Relaxed structures: BaS6

In BaS6, a fraction x of the Ba atoms was replaced by Sr. Every composition used one cell of 14 atoms with 2 of these sites, and the atoms and the lattice relaxed.

BaS6 (C2/c), relaxed in r2SCAN (VASP):
{"group": "C2/c", "cell": {"a": 10.322, "b": 8.451, "c": 9.344, "beta": 107.43}, "sites": [["Ba", "4e", 0, 0.3162, 0.25], ["S", "8f", 0.1078, 0.3929, 0.5927], ["S", "8f", 0.1107, 0.0162, 0.5152], ["S", "8f", 0.161, 0.1735, 0.687]]}

BaS6 (C2/c), relaxed in OFR2 (VASP):
{"group": "C2/c", "cell": {"a": 10.059, "b": 8.223, "c": 9.093, "beta": 105.81}, "sites": [["Ba", "4e", 0, 0.3003, 0.25], ["S", "8f", 0.1051, 0.3988, 0.5897], ["S", "8f", 0.1162, 0.0114, 0.5183], ["S", "8f", 0.1615, 0.1753, 0.6937]]}

BaS6 (C2/c), relaxed in HSE06 (VASP):
{"group": "C2/c", "cell": {"a": 10.525, "b": 8.757, "c": 9.748, "beta": 110.87}, "sites": [["Ba", "4e", 0, 0.357, 0.25], ["S", "8f", 0.1, 0.0269, 0.5011], ["S", "8f", 0.1122, 0.3875, 0.5919], ["S", "8f", 0.1641, 0.1719, 0.6735]]}

BaS6 (C2/c), relaxed in LDA (SIESTA):
{"group": "C2/c", "cell": {"a": 9.706, "b": 8.039, "c": 8.807, "beta": 103.23}, "sites": [["Ba", "4e", 0, 0.283, 0.25], ["S", "8f", 0.1019, 0.4073, 0.5861], ["S", "8f", 0.1233, 0.0088, 0.5173], ["S", "8f", 0.1614, 0.1784, 0.6991]]}

BaSrS12 (C2), relaxed in PBEsol (VASP):
{"group": "C2", "cell": {"a": 9.82, "b": 8.328, "c": 8.989, "beta": 106.69}, "sites": [["Ba", "2b", 0, 0.6971, 0.5], ["S", "4c", 0.1046, 0.4, 0.3338], ["S", "4c", 0.107, 0.5966, 0.8409], ["S", "4c", 0.1109, 0.0226, 0.2375], ["S", "4c", 0.1182, 0.9813, 0.775], ["S", "4c", 0.1567, 0.1715, 0.426], ["S", "4c", 0.1728, 0.8156, 0.9497], ["Sr", "2a", 0, 0.3276, 0]]}

BaSrS12 (C2), relaxed in HSE06 (VASP):
{"group": "C2", "cell": {"a": 10.367, "b": 8.989, "c": 9.71, "beta": 113.14}, "sites": [["Ba", "2b", 0, 0.6314, 0.5], ["S", "4c", 0.0915, 0.023, 0.2537], ["S", "4c", 0.0922, 0.3802, 0.3289], ["S", "4c", 0.107, 0.9619, 0.7436], ["S", "4c", 0.1301, 0.6139, 0.85], ["S", "4c", 0.1576, 0.1739, 0.4198], ["S", "4c", 0.1806, 0.8275, 0.9253], ["Sr", "2a", 0, 0.4079, 0]]}

BaSrS12 (C2), relaxed in LDA (SIESTA):
{"group": "C2", "cell": {"a": 9.578, "b": 8.012, "c": 8.634, "beta": 103.57}, "sites": [["Ba", "2b", 0, 0.7296, 0.5], ["S", "4c", 0.0986, 0.5894, 0.8372], ["S", "4c", 0.1037, 0.407, 0.3328], ["S", "4c", 0.1171, 0.9937, 0.7871], ["S", "4c", 0.1319, 0.0135, 0.2408], ["S", "4c", 0.1593, 0.1708, 0.4377], ["S", "4c", 0.1712, 0.8124, 0.9627], ["Sr", "2a", 0, 0.2968, 0]]}

SrS6 (C2/c), relaxed in PBEsol (VASP):
{"group": "C2/c", "cell": {"a": 9.743, "b": 8.486, "c": 8.827, "beta": 108.76}, "sites": [["S", "8f", 0.108, 0.4008, 0.5911], ["S", "8f", 0.1121, 0.0277, 0.4997], ["S", "8f", 0.1695, 0.1789, 0.6905], ["Sr", "4e", 0, 0.3313, 0.25]]}

SrS6 (C2/c), relaxed in OFR2 (VASP):
{"group": "C2/c", "cell": {"a": 9.837, "b": 8.574, "c": 8.823, "beta": 109.43}, "sites": [["S", "8f", 0.1088, 0.3981, 0.5941], ["S", "8f", 0.1111, 0.0289, 0.4999], ["S", "8f", 0.1708, 0.1782, 0.6928], ["Sr", "4e", 0, 0.3351, 0.25]]}

SrS6 (C2/c), relaxed in HSE06 (VASP):
{"group": "C2/c", "cell": {"a": 10.228, "b": 9.112, "c": 9.633, "beta": 115.38}, "sites": [["S", "8f", 0.0984, 0.0328, 0.4958], ["S", "8f", 0.1126, 0.3814, 0.5884], ["S", "8f", 0.1757, 0.174, 0.6739], ["Sr", "4e", 0, 0.4091, 0.25]]}

SrS6 (C2/c), relaxed in LDA (SIESTA):
{"group": "C2/c", "cell": {"a": 9.509, "b": 8.167, "c": 8.334, "beta": 104.95}, "sites": [["S", "8f", 0.1032, 0.4086, 0.5891], ["S", "8f", 0.1229, 0.0174, 0.5065], ["S", "8f", 0.1701, 0.1815, 0.7056], ["Sr", "4e", 0, 0.2966, 0.25]]}
